Relaxed structures: HfW2

One point defect at a time was put into HfW2: W vacancy; Hf-on-W antisite; O interstitial. The perfect cell has 24 atoms. Its lattice was held, and the atoms relaxed.

A neutral W vacancy in HfW2 (Fd-3m), 24-atom cell, relaxed in PBEsol (VASP):
{"group": "R-3m", "cell": {"a": 10.666, "c": 13.064}, "sites": [["Hf", "6c", 0, 0, 0.3718], ["Hf", "18h", 0.0088, 0.5044, 0.3764], ["W", "9e", 0, 0.5, 0], ["W", "18g", 0, 0.2511, 0.5], ["W", "18h", 0.0815, 0.163, 0.1598]]}

A neutral Hf-on-W antisite in HfW2 (Fd-3m), 24-atom cell, relaxed in PBEsol (VASP):
{"group": "R-3m", "cell": {"a": 10.666, "c": 13.064}, "sites": [["Hf", "3a", 0, 0, 0], ["Hf", "6c", 0, 0, 0.3764], ["Hf", "18h", 0.0025, 0.5013, 0.375], ["W", "9e", 0, 0.5, 0], ["W", "18g", 0, 0.25, 0.5], ["W", "18h", 0.0836, 0.1671, 0.17]]}

A neutral O interstitial in HfW2 (Fd-3m), 24-atom cell, relaxed in PBEsol (VASP):
25
Lattice="0 -7.5423 0 -7.5423 0 0 0 0 -7.5423" pbc="T T T"
Hf -3.758 -3.774 -7.533
W -2.814 -6.601 -6.601
W -0.95 -4.714 -6.614
W -6.605 -2.792 -6.644
W -4.693 -0.958 -6.612
Hf -5.62 -5.761 -5.761
Hf -1.882 -1.868 -5.65
W -0.95 -6.614 -4.714
W -2.764 -4.713 -4.713
W -4.67 -2.791 -4.728
W -6.593 -0.92 -4.729
O -5.916 -4.367 -4.367
Hf -3.758 -7.533 -3.774
Hf -0.131 -3.696 -3.696
W -6.605 -6.644 -2.792
W -4.67 -4.728 -2.791
W -2.839 -2.816 -2.816
W -0.95 -0.922 -2.816
Hf -1.882 -5.65 -1.868
Hf -5.66 -1.859 -1.859
W -4.693 -6.612 -0.958
W -6.593 -4.729 -0.92
W -0.95 -2.816 -0.922
W -2.825 -0.938 -0.938
Hf -0.005 -0.013 -0.013
